Relaxed structures: Hg4ZnSe4Te

In Hg4ZnSe4Te, every Zn atom was replaced by Mg, Cd or Pb. Each began in the structure of Hg4ZnSe4Te, and the atoms and the lattice relaxed within its symmetry.

Hg4ZnSe4Te (Imm2), relaxed in optPBE-vdW (VASP):
{"group": "Imm2", "cell": {"a": 4.419, "b": 4.446, "c": 31.517}, "sites": [["Hg", "2a", 0, 0, 0.002], ["Hg", "2a", 0, 0, 0.4012], ["Hg", "2a", 0, 0, 0.6027], ["Hg", "2a", 0, 0, 0.8], ["Se", "2b", 0, 0.5, 0.0521], ["Se", "2b", 0, 0.5, 0.4513], ["Se", "2b", 0, 0.5, 0.6535], ["Se", "2b", 0, 0.5, 0.8504], ["Te", "2b", 0, 0.5, 0.2423], ["Zn", "2a", 0, 0, 0.1946]]}

Hg4MgSe4Te (Imm2), relaxed in PBEsol (VASP):
{"group": "Imm2", "cell": {"a": 4.398, "b": 4.402, "c": 30.642}, "sites": [["Hg", "2a", 0, 0, 0.1965], ["Hg", "2a", 0, 0, 0.4011], ["Hg", "2a", 0, 0, 0.5977], ["Hg", "2a", 0, 0, 0.9994], ["Mg", "2a", 0, 0, 0.807], ["Se", "2b", 0, 0.5, 0.0483], ["Se", "2b", 0, 0.5, 0.45], ["Se", "2b", 0, 0.5, 0.6467], ["Se", "2b", 0, 0.5, 0.8512], ["Te", "2b", 0, 0.5, 0.2522]]}

Hg4MgSe4Te (Imm2), relaxed in optPBE-vdW (VASP):
{"group": "Imm2", "cell": {"a": 4.495, "b": 4.504, "c": 31.352}, "sites": [["Hg", "2a", 0, 0, 0.0009], ["Hg", "2a", 0, 0, 0.4019], ["Hg", "2a", 0, 0, 0.5999], ["Hg", "2a", 0, 0, 0.8024], ["Mg", "2a", 0, 0, 0.1932], ["Se", "2b", 0, 0.5, 0.0507], ["Se", "2b", 0, 0.5, 0.4517], ["Se", "2b", 0, 0.5, 0.6505], ["Se", "2b", 0, 0.5, 0.8526], ["Te", "2b", 0, 0.5, 0.2461]]}

Hg4CdSe4Te (Imm2), relaxed in r2SCAN (VASP):
{"group": "Imm2", "cell": {"a": 4.446, "b": 4.446, "c": 31.078}, "sites": [["Cd", "2a", 0, 0, 0.8059], ["Hg", "2a", 0, 0, 0.195], ["Hg", "2a", 0, 0, 0.4027], ["Hg", "2a", 0, 0, 0.5971], ["Hg", "2a", 0, 0, 0.9999], ["Se", "2b", 0, 0.5, 0.0484], ["Se", "2b", 0, 0.5, 0.4511], ["Se", "2b", 0, 0.5, 0.6458], ["Se", "2b", 0, 0.5, 0.8536], ["Te", "2b", 0, 0.5, 0.2504]]}

Hg4CdSe4Te (Imm2), relaxed in PBEsol (VASP):
{"group": "Imm2", "cell": {"a": 4.408, "b": 4.409, "c": 30.848}, "sites": [["Cd", "2a", 0, 0, 0.8058], ["Hg", "2a", 0, 0, 0.195], ["Hg", "2a", 0, 0, 0.4026], ["Hg", "2a", 0, 0, 0.5972], ["Hg", "2a", 0, 0, 0.9999], ["Se", "2b", 0, 0.5, 0.0485], ["Se", "2b", 0, 0.5, 0.4511], ["Se", "2b", 0, 0.5, 0.6459], ["Se", "2b", 0, 0.5, 0.8536], ["Te", "2b", 0, 0.5, 0.2504]]}

Hg4CdSe4Te (Imm2), relaxed in optPBE-vdW (VASP):
{"group": "Imm2", "cell": {"a": 4.52, "b": 4.523, "c": 31.604}, "sites": [["Cd", "2b", 0, 0.5, 0.1942], ["Hg", "2b", 0, 0.5, 0.0002], ["Hg", "2b", 0, 0.5, 0.4028], ["Hg", "2b", 0, 0.5, 0.5976], ["Hg", "2b", 0, 0.5, 0.8047], ["Se", "2a", 0, 0, 0.049], ["Se", "2a", 0, 0, 0.4516], ["Se", "2a", 0, 0, 0.6468], ["Se", "2a", 0, 0, 0.854], ["Te", "2a", 0, 0, 0.2492]]}

Hg4PbSe4Te (Imm2), unstable to distortion according to a learned potential, relaxed in PBEsol (VASP):
{"group": "Imm2", "cell": {"a": 4.425, "b": 4.491, "c": 32.134}, "sites": [["Hg", "2a", 0, 0, 0.0029], ["Hg", "2a", 0, 0, 0.1868], ["Hg", "2a", 0, 0, 0.4112], ["Hg", "2a", 0, 0, 0.5947], ["Pb", "2a", 0, 0, 0.8065], ["Se", "2b", 0, 0.5, 0.0481], ["Se", "2b", 0, 0.5, 0.4564], ["Se", "2b", 0, 0.5, 0.6399], ["Se", "2b", 0, 0.5, 0.8647], ["Te", "2b", 0, 0.5, 0.239]]}

Hg4PbSe4Te (Imm2), unstable to distortion according to a learned potential, relaxed in optPBE-vdW (VASP):
{"group": "Imm2", "cell": {"a": 4.548, "b": 4.612, "c": 32.768}, "sites": [["Hg", "2a", 0, 0, 0.0028], ["Hg", "2a", 0, 0, 0.1873], ["Hg", "2a", 0, 0, 0.4108], ["Hg", "2a", 0, 0, 0.5947], ["Pb", "2a", 0, 0, 0.8065], ["Se", "2b", 0, 0.5, 0.0481], ["Se", "2b", 0, 0.5, 0.4561], ["Se", "2b", 0, 0.5, 0.6401], ["Se", "2b", 0, 0.5, 0.8639], ["Te", "2b", 0, 0.5, 0.2398]]}

Hg4CdSe4Te (Imm2), held on the lattice of Hg4ZnSe4Te, relaxed in r2SCAN (VASP):
{"group": "Imm2", "cell": {"a": 4.345, "b": 4.371, "c": 30.933}, "sites": [["Cd", "2b", 0, 0.5, 0.1942], ["Hg", "2b", 0, 0.5, 0.0003], ["Hg", "2b", 0, 0.5, 0.403], ["Hg", "2b", 0, 0.5, 0.5975], ["Hg", "2b", 0, 0.5, 0.8052], ["Se", "2a", 0, 0, 0.0487], ["Se", "2a", 0, 0, 0.4514], ["Se", "2a", 0, 0, 0.6463], ["Se", "2a", 0, 0, 0.854], ["Te", "2a", 0, 0, 0.2494]]}

Hg4CdSe4Te (Imm2), held on the lattice of Hg4ZnSe4Te, relaxed in PBEsol (VASP):
{"group": "Imm2", "cell": {"a": 4.318, "b": 4.341, "c": 30.649}, "sites": [["Cd", "2b", 0, 0.5, 0.1943], ["Hg", "2b", 0, 0.5, 0.0003], ["Hg", "2b", 0, 0.5, 0.4029], ["Hg", "2b", 0, 0.5, 0.5976], ["Hg", "2b", 0, 0.5, 0.8051], ["Se", "2a", 0, 0, 0.0488], ["Se", "2a", 0, 0, 0.4514], ["Se", "2a", 0, 0, 0.6463], ["Se", "2a", 0, 0, 0.8539], ["Te", "2a", 0, 0, 0.2493]]}

Hg4CdSe4Te (Imm2), held on the lattice of Hg4ZnSe4Te, relaxed in optPBE-vdW (VASP):
{"group": "Imm2", "cell": {"a": 4.419, "b": 4.446, "c": 31.517}, "sites": [["Cd", "2a", 0, 0, 0.1944], ["Hg", "2a", 0, 0, 0.0004], ["Hg", "2a", 0, 0, 0.4029], ["Hg", "2a", 0, 0, 0.5978], ["Hg", "2a", 0, 0, 0.8049], ["Se", "2b", 0, 0.5, 0.0489], ["Se", "2b", 0, 0.5, 0.4514], ["Se", "2b", 0, 0.5, 0.6467], ["Se", "2b", 0, 0.5, 0.8538], ["Te", "2b", 0, 0.5, 0.249]]}
